Relaxed structures: W2Se3Te

In W2Se3Te, every W atom was replaced by Zr, Sn or Hf. Each began in the structure of W2Se3Te, and the atoms and the lattice relaxed within its symmetry.

W2Se3Te (P3m1), relaxed in r2SCAN+D3(BJ) (VASP):
{"group": "P3m1", "cell": {"a": 3.355, "c": 13.338}, "sites": [["Se", "1a", 0, 0, 0.3834], ["Se", "1c", "2/3", "1/3", 0.6219], ["Se", "1c", "2/3", "1/3", 0.8687], ["Te", "1a", 0, 0, 0.1197], ["W", "1a", 0, 0, 0.7454], ["W", "1c", "2/3", "1/3", 0.261]]}

Zr2Se3Te (P3m1), relaxed in PBE+D3(BJ) (GPAW):
{"group": "P3m1", "cell": {"a": 3.702, "c": 12.851}, "sites": [["Se", "1a", 0, 0, 0.3885], ["Se", "1c", "2/3", "1/3", 0.6154], ["Se", "1c", "2/3", "1/3", 0.8752], ["Te", "1a", 0, 0, 0.1109], ["Zr", "1a", 0, 0, 0.7452], ["Zr", "1c", "2/3", "1/3", 0.2647]]}

Sn2Se3Te (P3m1), unstable to distortion according to a learned potential, relaxed in r2SCAN+D3(BJ) (VASP):
{"group": "P3m1", "cell": {"a": 3.886, "c": 12.347}, "sites": [["Se", "1a", 0, 0, 0.3839], ["Se", "1c", "2/3", "1/3", 0.6203], ["Se", "1c", "2/3", "1/3", 0.915], ["Sn", "1a", 0, 0, 0.749], ["Sn", "1c", "2/3", "1/3", 0.2562], ["Te", "1a", 0, 0, 0.0757]]}

Sn2Se3Te (P3m1), unstable to distortion according to a learned potential, relaxed in PBE+D3(BJ) (GPAW):
{"group": "P3m1", "cell": {"a": 3.868, "c": 12.181}, "sites": [["Se", "1a", 0, 0, 0.3911], ["Se", "1c", "2/3", "1/3", 0.6133], ["Se", "1c", "2/3", "1/3", 0.914], ["Sn", "1a", 0, 0, 0.7462], ["Sn", "1c", "2/3", "1/3", 0.2594], ["Te", "1a", 0, 0, 0.0759]]}

Hf2Se3Te (P3m1), relaxed in r2SCAN+D3(BJ) (VASP):
{"group": "P3m1", "cell": {"a": 3.705, "c": 13.384}, "sites": [["Hf", "1a", 0, 0, 0.7447], ["Hf", "1c", "2/3", "1/3", 0.2644], ["Se", "1a", 0, 0, 0.382], ["Se", "1c", "2/3", "1/3", 0.6216], ["Se", "1c", "2/3", "1/3", 0.8678], ["Te", "1a", 0, 0, 0.1195]]}

Zr2Se3Te (P3m1), held on the lattice of W2Se3Te, relaxed in r2SCAN+D3(BJ) (VASP):
{"group": "P3m1", "cell": {"a": 3.355, "c": 13.341}, "sites": [["Se", "1a", 0, 0, 0.398], ["Se", "1c", "2/3", "1/3", 0.6113], ["Se", "1c", "2/3", "1/3", 0.8756], ["Te", "1a", 0, 0, 0.1033], ["Zr", "1a", 0, 0, 0.743], ["Zr", "1c", "2/3", "1/3", 0.2688]]}

Zr2Se3Te (P3m1), held on the lattice of W2Se3Te, relaxed in PBE+D3(BJ) (GPAW):
{"group": "P3m1", "cell": {"a": 3.329, "c": 13.014}, "sites": [["Se", "1a", 0, 0, 0.4024], ["Se", "1c", "2/3", "1/3", 0.6073], ["Se", "1c", "2/3", "1/3", 0.8813], ["Te", "1a", 0, 0, 0.0974], ["Zr", "1a", 0, 0, 0.7436], ["Zr", "1c", "2/3", "1/3", 0.2681]]}
